Relaxed structures: MoO2

A uniaxial stress strained MoO2 along [110]. Positive strain is tensile. The atoms and the rest of the lattice relaxed, so that the only stress is the imposed one.

MoO2 (P42/mnm), -1% uniaxial strain along [110], spin-polarized, relaxed in PBE (Quantum ESPRESSO):
{"group": "Cmmm", "cell": {"a": 6.536, "b": 6.597, "c": 3.21}, "sites": [["Mo", "2b", 0, 0.5, 0], ["Mo", "2d", 0, 0, 0.5], ["O", "4h", 0.1946, 0.5, 0.5], ["O", "4i", 0, 0.1948, 0]]}

MoO2 (P42/mnm), -2% uniaxial strain along [110], spin-polarized, relaxed in PBE (Quantum ESPRESSO):
{"group": "Cmmm", "cell": {"a": 6.47, "b": 6.592, "c": 3.223}, "sites": [["Mo", "2b", 0, 0.5, 0], ["Mo", "2d", 0, 0, 0.5], ["O", "4h", 0.1939, 0.5, 0.5], ["O", "4i", 0, 0.1945, 0]]}

MoO2 (P42/mnm), -3% uniaxial strain along [110], spin-polarized, relaxed in PBE (Quantum ESPRESSO):
{"group": "Cmmm", "cell": {"a": 6.404, "b": 6.588, "c": 3.237}, "sites": [["Mo", "2b", 0, 0.5, 0], ["Mo", "2d", 0, 0, 0.5], ["O", "4h", 0.1931, 0.5, 0.5], ["O", "4i", 0, 0.1941, 0]]}

MoO2 (P42/mnm), -3% uniaxial strain along [110], other dimensions held, spin-polarized, relaxed in PBE (Quantum ESPRESSO):
{"group": "Cmmm", "cell": {"a": 6.404, "b": 6.602, "c": 3.196}, "sites": [["Mo", "2b", 0, 0.5, 0], ["Mo", "2d", 0, 0, 0.5], ["O", "4h", 0.1939, 0.5, 0.5], ["O", "4i", 0, 0.195, 0]]}
